Relaxed structures: PtPdSi

In PtPdSi, one Pd atom in 8 was replaced by Ni, Cu or Ag. All runs used one cell of 24 atoms, in which the atoms and the lattice relaxed.

Ni substituting for Pd in PtPdSi (I-4m2), 1 in 8, relaxed in PBE (VASP):
{"group": "I-4m2", "cell": {"a": 8.088, "c": 11.389}, "sites": [["Ni", "2a", 0, 0, 0], ["Pd", "2b", 0, 0, 0.5], ["Pd", "4f", 0, 0.5, 0.5005], ["Pd", "8h", 0.2494, 0.2506, 0.75], ["Pt", "2c", 0, 0.5, 0.25], ["Pt", "2d", 0, 0.5, 0.75], ["Pt", "4e", 0, 0, 0.2475], ["Pt", "8g", 0.2478, 0.2478, 0], ["Si", "8i", 0, 0.2447, 0.8778], ["Si", "8i", 0, 0.25, 0.3749]]}

Cu substituting for Pd in PtPdSi (I-4m2), 1 in 8, relaxed in PBE (VASP):
{"group": "I-4m2", "cell": {"a": 8.098, "c": 11.435}, "sites": [["Cu", "2a", 0, 0, 0], ["Pd", "2b", 0, 0, 0.5], ["Pd", "4f", 0, 0.5, 0.0002], ["Pd", "8h", 0.2498, 0.2502, 0.25], ["Pt", "2c", 0, 0.5, 0.25], ["Pt", "2d", 0, 0.5, 0.75], ["Pt", "4e", 0, 0, 0.2472], ["Pt", "8g", 0.2473, 0.2473, 0], ["Si", "8i", 0, 0.2491, 0.3755], ["Si", "8i", 0, 0.2491, 0.8755]]}

Ag substituting for Pd in PtPdSi (I-4m2), 1 in 8, relaxed in PBE (VASP):
{"group": "I-4m2", "cell": {"a": 8.144, "c": 11.472}, "sites": [["Ag", "2a", 0, 0, 0], ["Pd", "2b", 0, 0, 0.5], ["Pd", "4f", 0, 0.5, 0.0008], ["Pd", "8h", 0.2491, 0.2509, 0.25], ["Pt", "2c", 0, 0.5, 0.25], ["Pt", "2d", 0, 0.5, 0.75], ["Pt", "4e", 0, 0, 0.2499], ["Pt", "8g", 0.2499, 0.2499, 0], ["Si", "8i", 0, 0.2493, 0.3754], ["Si", "8i", 0, 0.2555, 0.8722]]}
